Relaxed structures: CrFeIr2

In CrFeIr2, every Cr atom was replaced by Mn, Mo or Ta. Each began in the structure of CrFeIr2, and the atoms and the lattice relaxed within its symmetry.

CrFeIr2 (I-4m2), spin-polarized, relaxed in PBEsol (our DFT code) (doubtful):
{"group": "I-4m2", "cell": {"a": 3.665, "c": 7.465}, "sites": [["Cr", "2a", 0, 0, 0], ["Fe", "2d", 0, 0.5, 0.75], ["Ir", "2b", 0, 0, 0.5], ["Ir", "2c", 0, 0.5, 0.25]]}

CrFeIr2 (I-4m2), spin-polarized, relaxed in LDA (VASP):
{"group": "I-4m2", "cell": {"a": 3.644, "c": 7.367}, "sites": [["Cr", "2a", 0, 0, 0], ["Fe", "2d", 0, 0.5, 0.75], ["Ir", "2b", 0, 0, 0.5], ["Ir", "2c", 0, 0.5, 0.25]]}

CrFeIr2 (I-4m2), spin-polarized, relaxed in HSE06 (our DFT code):
{"group": "I-4m2", "cell": {"a": 3.712, "c": 8.025}, "sites": [["Cr", "2a", 0, 0, 0], ["Fe", "2d", 0, 0.5, 0.75], ["Ir", "2b", 0, 0, 0.5], ["Ir", "2c", 0, 0.5, 0.25]]}

MnFeIr2 (I-4m2), spin-polarized, relaxed in PBEsol (our DFT code) (doubtful):
{"group": "I-4m2", "cell": {"a": 3.646, "c": 7.504}, "sites": [["Fe", "2d", 0, 0.5, 0.75], ["Ir", "2b", 0, 0, 0.5], ["Ir", "2c", 0, 0.5, 0.25], ["Mn", "2a", 0, 0, 0]]}

MnFeIr2 (I-4m2), spin-polarized, relaxed in HSE06 (our DFT code):
{"group": "I-4m2", "cell": {"a": 3.731, "c": 8.011}, "sites": [["Fe", "2d", 0, 0.5, 0.75], ["Ir", "2b", 0, 0, 0.5], ["Ir", "2c", 0, 0.5, 0.25], ["Mn", "2a", 0, 0, 0]]}

MoFeIr2 (I-4m2), relaxed in PBEsol (our DFT code):
{"group": "I-4m2", "cell": {"a": 3.767, "c": 7.523}, "sites": [["Fe", "2d", 0, 0.5, 0.75], ["Ir", "2b", 0, 0, 0.5], ["Ir", "2c", 0, 0.5, 0.25], ["Mo", "2a", 0, 0, 0]]}

MoFeIr2 (I-4m2), relaxed in HSE06 (our DFT code):
{"group": "I-4m2", "cell": {"a": 3.764, "c": 7.519}, "sites": [["Fe", "2d", 0, 0.5, 0.75], ["Ir", "2b", 0, 0, 0.5], ["Ir", "2c", 0, 0.5, 0.25], ["Mo", "2a", 0, 0, 0]]}

TaFeIr2 (I-4m2), spin-polarized, not the ground state, relaxed in PBEsol (our DFT code):
{"group": "I-4m2", "cell": {"a": 3.796, "c": 7.7}, "sites": [["Fe", "2d", 0, 0.5, 0.75], ["Ir", "2b", 0, 0, 0.5], ["Ir", "2c", 0, 0.5, 0.25], ["Ta", "2a", 0, 0, 0]]}

TaFeIr2 (I-4m2), spin-polarized, not the ground state, relaxed in LDA (VASP) (doubtful):
{"group": "I-4m2", "cell": {"a": 3.782, "c": 7.651}, "sites": [["Fe", "2d", 0, 0.5, 0.75], ["Ir", "2b", 0, 0, 0.5], ["Ir", "2c", 0, 0.5, 0.25], ["Ta", "2a", 0, 0, 0]]}

TaFeIr2 (I-4m2), spin-polarized, not the ground state, relaxed in HSE06 (our DFT code):
{"group": "I-4m2", "cell": {"a": 3.783, "c": 8.192}, "sites": [["Fe", "2d", 0, 0.5, 0.75], ["Ir", "2b", 0, 0, 0.5], ["Ir", "2c", 0, 0.5, 0.25], ["Ta", "2a", 0, 0, 0]]}

TaFeIr2 (I-4m2), held on the lattice of CrFeIr2, spin-polarized, relaxed in r2SCAN (our DFT code):
{"group": "I-4m2", "cell": {"a": 3.695, "c": 7.838}, "sites": [["Fe", "2d", 0, 0.5, 0.75], ["Ir", "2b", 0, 0, 0.5], ["Ir", "2c", 0, 0.5, 0.25], ["Ta", "2a", 0, 0, 0]]}

TaFeIr2 (I-4m2), held on the lattice of CrFeIr2, spin-polarized, relaxed in PBEsol (our DFT code):
{"group": "I-4m2", "cell": {"a": 3.665, "c": 7.465}, "sites": [["Fe", "2d", 0, 0.5, 0.75], ["Ir", "2b", 0, 0, 0.5], ["Ir", "2c", 0, 0.5, 0.25], ["Ta", "2a", 0, 0, 0]]}

TaFeIr2 (I-4m2), held on the lattice of CrFeIr2, spin-polarized, relaxed in HSE06 (our DFT code):
{"group": "I-4m2", "cell": {"a": 3.713, "c": 8.024}, "sites": [["Fe", "2d", 0, 0.5, 0.75], ["Ir", "2b", 0, 0, 0.5], ["Ir", "2c", 0, 0.5, 0.25], ["Ta", "2a", 0, 0, 0]]}
